Monoclinic CaSnZn2O4 from first principles

CaSnZn2O4 was modelled from MgSnZn2O4 (C2/m; itself made from MgZnO2 by substitution) by replacing Mg by Ca.

PBE: plane-wave DFT (VASP), gave the structure
SevenNet-l3i5: machine-learned potential, relaxed for itself

Computing times, on virtual CPUs of a shared server
Method | k-points | One run
PBE (VASP) | 13×13×6 | 2.6 min on 8 CPUs
SevenNet-l3i5 | n/a | under 1 s on 1 CPU
One run is the wall time to compute the 8-atom cell from scratch, at fixed geometry with those k-points, plus any analysis of its bands, orbitals and charges, which differs between methods.

A machine-learned potential finds that this structure, once disturbed, distorts and gains at least 79 meV per atom.

The crystal is monoclinic (C2/m). Its primitive cell in POSCAR format:
CaSnZn2O4
1.0
5.3617 -1.5832 0.1711
5.3617 1.5832 0.1711
-0.7972 0 6.2415
O Ca Zn Sn
4 1 2 1
Direct
0.6367 0.6367 0.8685
0.8653 0.8653 0.6809
0.1347 0.1347 0.3191
0.3633 0.3633 0.1315
0 0 0
0.2579 0.2579 0.7868
0.7421 0.7421 0.2132
0.5 0.5 0.5

Ca has 6 O at 2.36 Å; Zn has 5 O at 2.10 to 2.35 Å; Sn has 6 O at 2.49 to 2.62 Å.

At 0 K, SevenNet-l3i5 finds it unstable, with imaginary vibration at the zone centre (down to 175i cm⁻¹).

Property | PBE | SevenNet-l3i5
Band gap (eV) | 1.08 | n/a
Formation energy (eV/atom) | −1.533 | −1.527
Volume per atom (Å³) | 13.30 | 12.84
Bulk modulus (GPa) | n/a | 82

In PBE the gap is indirect; the valence edge is mainly O p and Sn s; the conduction edge is mainly Zn s, Sn p and O p.